Relaxed structures: Ti3CrAl2C2

In Ti3CrAl2C2, every Ti atom was replaced by Zr, Nb, Mo or Hf. Each began in the structure of Ti3CrAl2C2, and the atoms and the lattice relaxed within its symmetry.

Ti3CrAl2C2 (P3m1), relaxed in BEEF-vdW (VASP):
{"group": "P3m1", "cell": {"a": 3.007, "c": 13.435}, "sites": [["Al", "1a", 0, 0, 0.6845], ["Al", "1b", "1/3", "2/3", 0.1699], ["C", "1c", "2/3", "1/3", 0.4268], ["C", "1c", "2/3", "1/3", 0.9123], ["Cr", "1b", "1/3", "2/3", 0.8373], ["Ti", "1a", 0, 0, 0.3403], ["Ti", "1a", 0, 0, 0.9997], ["Ti", "1b", "1/3", "2/3", 0.5146]]}

Zr3CrAl2C2 (P3m1), spin-polarized, relaxed in r2SCAN (VASP):
{"group": "P3m1", "cell": {"a": 3.245, "c": 14.104}, "sites": [["Al", "1a", 0, 0, 0.6903], ["Al", "1b", "1/3", "2/3", 0.1676], ["C", "1c", "2/3", "1/3", 0.4285], ["C", "1c", "2/3", "1/3", 0.9027], ["Cr", "1b", "1/3", "2/3", 0.8399], ["Zr", "1a", 0, 0, 0.3379], ["Zr", "1a", 0, 0, 0.9981], ["Zr", "1b", "1/3", "2/3", 0.5205]]}

Zr3CrAl2C2 (P3m1), spin-polarized, relaxed in BEEF-vdW (VASP):
{"group": "P3m1", "cell": {"a": 3.237, "c": 14.042}, "sites": [["Al", "1a", 0, 0, 0.6924], ["Al", "1b", "1/3", "2/3", 0.1672], ["C", "1c", "2/3", "1/3", 0.4296], ["C", "1c", "2/3", "1/3", 0.9009], ["Cr", "1b", "1/3", "2/3", 0.8381], ["Zr", "1a", 0, 0, 0.3382], ["Zr", "1a", 0, 0, 0.9966], ["Zr", "1b", "1/3", "2/3", 0.5226]]}

Nb3CrAl2C2 (P3m1), relaxed in r2SCAN (VASP):
{"group": "P3m1", "cell": {"a": 3.055, "c": 13.532}, "sites": [["Al", "1a", 0, 0, 0.6889], ["Al", "1b", "1/3", "2/3", 0.1682], ["C", "1c", "2/3", "1/3", 0.4282], ["C", "1c", "2/3", "1/3", 0.9059], ["Cr", "1b", "1/3", "2/3", 0.8366], ["Nb", "1a", 0, 0, 0.0014], ["Nb", "1a", 0, 0, 0.3344], ["Nb", "1b", "1/3", "2/3", 0.522]]}

Nb3CrAl2C2 (P3m1), relaxed in BEEF-vdW (VASP):
{"group": "P3m1", "cell": {"a": 3.065, "c": 13.562}, "sites": [["Al", "1a", 0, 0, 0.6885], ["Al", "1b", "1/3", "2/3", 0.1683], ["C", "1c", "2/3", "1/3", 0.4281], ["C", "1c", "2/3", "1/3", 0.9064], ["Cr", "1b", "1/3", "2/3", 0.8368], ["Nb", "1a", 0, 0, 0.0015], ["Nb", "1a", 0, 0, 0.3346], ["Nb", "1b", "1/3", "2/3", 0.5214]]}

Mo3CrAl2C2 (P3m1), relaxed in PBEsol (VASP):
{"group": "P3m1", "cell": {"a": 2.954, "c": 13.236}, "sites": [["Al", "1a", 0, 0, 0.6834], ["Al", "1b", "1/3", "2/3", 0.1697], ["C", "1c", "2/3", "1/3", 0.4261], ["C", "1c", "2/3", "1/3", 0.9116], ["Cr", "1b", "1/3", "2/3", 0.8377], ["Mo", "1a", 0, 0, 0.0048], ["Mo", "1a", 0, 0, 0.3339], ["Mo", "1b", "1/3", "2/3", 0.5184]]}

Mo3CrAl2C2 (P3m1), relaxed in BEEF-vdW (VASP):
{"group": "P3m1", "cell": {"a": 2.981, "c": 13.338}, "sites": [["Al", "1a", 0, 0, 0.6833], ["Al", "1b", "1/3", "2/3", 0.1697], ["C", "1c", "2/3", "1/3", 0.4261], ["C", "1c", "2/3", "1/3", 0.912], ["Cr", "1b", "1/3", "2/3", 0.8373], ["Mo", "1a", 0, 0, 0.0052], ["Mo", "1a", 0, 0, 0.3337], ["Mo", "1b", "1/3", "2/3", 0.5184]]}

Hf3CrAl2C2 (P3m1), relaxed in PBEsol (VASP):
{"group": "P3m1", "cell": {"a": 3.162, "c": 13.745}, "sites": [["Al", "1a", 0, 0, 0.6934], ["Al", "1b", "1/3", "2/3", 0.1668], ["C", "1c", "2/3", "1/3", 0.4296], ["C", "1c", "2/3", "1/3", 0.9028], ["Cr", "1b", "1/3", "2/3", 0.837], ["Hf", "1a", 0, 0, 0.3384], ["Hf", "1a", 0, 0, 0.9948], ["Hf", "1b", "1/3", "2/3", 0.5228]]}

Hf3CrAl2C2 (P3m1), relaxed in BEEF-vdW (VASP):
{"group": "P3m1", "cell": {"a": 3.194, "c": 13.829}, "sites": [["Al", "1a", 0, 0, 0.693], ["Al", "1b", "1/3", "2/3", 0.1669], ["C", "1c", "2/3", "1/3", 0.4293], ["C", "1c", "2/3", "1/3", 0.9034], ["Cr", "1b", "1/3", "2/3", 0.8368], ["Hf", "1a", 0, 0, 0.338], ["Hf", "1a", 0, 0, 0.9954], ["Hf", "1b", "1/3", "2/3", 0.5229]]}

Hf3CrAl2C2 (P3m1), held on the lattice of Ti3CrAl2C2, relaxed in r2SCAN (VASP):
{"group": "P3m1", "cell": {"a": 3.0, "c": 13.401}, "sites": [["Al", "1a", 0, 0, 0.6923], ["Al", "1b", "1/3", "2/3", 0.1673], ["C", "1c", "2/3", "1/3", 0.4299], ["C", "1c", "2/3", "1/3", 0.9022], ["Cr", "1b", "1/3", "2/3", 0.8318], ["Hf", "1a", 0, 0, 0.0008], ["Hf", "1a", 0, 0, 0.3345], ["Hf", "1b", "1/3", "2/3", 0.5269]]}

Hf3CrAl2C2 (P3m1), held on the lattice of Ti3CrAl2C2, relaxed in PBEsol (VASP):
{"group": "P3m1", "cell": {"a": 2.98, "c": 13.342}, "sites": [["Al", "1a", 0, 0, 0.6924], ["Al", "1b", "1/3", "2/3", 0.1672], ["C", "1c", "2/3", "1/3", 0.4302], ["C", "1c", "2/3", "1/3", 0.9015], ["Cr", "1b", "1/3", "2/3", 0.832], ["Hf", "1a", 0, 0, 0.0006], ["Hf", "1a", 0, 0, 0.3345], ["Hf", "1b", "1/3", "2/3", 0.5271]]}

Hf3CrAl2C2 (P3m1), held on the lattice of Ti3CrAl2C2, relaxed in BEEF-vdW (VASP):
{"group": "P3m1", "cell": {"a": 3.007, "c": 13.435}, "sites": [["Al", "1a", 0, 0, 0.6923], ["Al", "1b", "1/3", "2/3", 0.1673], ["C", "1c", "2/3", "1/3", 0.43], ["C", "1c", "2/3", "1/3", 0.902], ["Cr", "1b", "1/3", "2/3", 0.8318], ["Hf", "1a", 0, 0, 0.001], ["Hf", "1a", 0, 0, 0.3343], ["Hf", "1b", "1/3", "2/3", 0.527]]}
